Magnetic moments of Zr4NiP (P4/mcc)

The starting structure is Materials Project mp-1103567.

Method
VASP relaxed the atoms and the lattice in PBE, with PBE PAW potentials (P, Ni_pv, Zr_sv), a 520 eV cutoff, Gaussian smearing of 0.1 eV and 4×4×5 k-points along the computed cell's own vectors. The spins are collinear and spin–orbit coupling is left out, so no moment has an orbital part. An atom's moment is the part within a sphere round it, so the atoms' moments needn't add up to the cell's.

Computing times, on virtual CPUs of a shared Intel Xeon server
Method | k-points | Work | Runs | Total CPU time
PBE (VASP) | 4×4×5 | 1 cell of 12 atoms, relaxed | 7 | 6.1 h
A total includes any relaxation, mostly from another method's geometry, and further runs for band edges, spin states, other properties or references, whose cells and meshes can differ.

The PBE formation energy is against the pure elements, each relaxed by the same method, and has no fitted corrections. In a test on known compounds, such values lay typically 0.05 eV per atom from measured enthalpies, and over 0.18 in one case of ten. It doesn't show whether the crystal is stable against other compounds.

Structure
The crystal is tetragonal (P4/mcc). Its 12-atom cell in extended XYZ format, in Å:
12
Lattice="6.4802 0 0 0 6.4802 0 0 0 5.3055" pbc="T T T"
P 3.24 3.24 1.326
P 3.24 3.24 3.979
Ni 0 0 1.326
Ni 0 0 3.979
Zr 1.033 4.279 2.653
Zr 5.448 2.201 2.653
Zr 4.279 5.448 2.653
Zr 2.201 1.033 2.653
Zr 1.033 2.201 0
Zr 5.448 4.279 0
Zr 4.279 1.033 0
Zr 2.201 5.448 0

Spin moments in μB, in the same order of atoms:
PBE: 0.00 0.00 0.00 0.00 0.00 0.00 0.00 0.00 0.00 0.00 0.00 0.00

Results
Net spin moment of the 12-atom cell: PBE gives 0.00 μB
Formation energy: PBE gives −0.675 eV/atom
Volume: PBE gives 18.57 Å³ per atom

In PBE the state given has no atom with a moment of 0.1 μB or more, and no gap or one of under 0.1 eV. Its spins started with sizes of 1.5 μB on Ni. The crystal was first relaxed from a start with parallel spins, and two other patterns of signs were then tried at that geometry. Both ended with much the same moments as the first. An order that wasn't tried may lie lower. The relaxation kept the symmetry of the atoms and their starting spins. Any distortions of under 0.02 Å were then averaged out.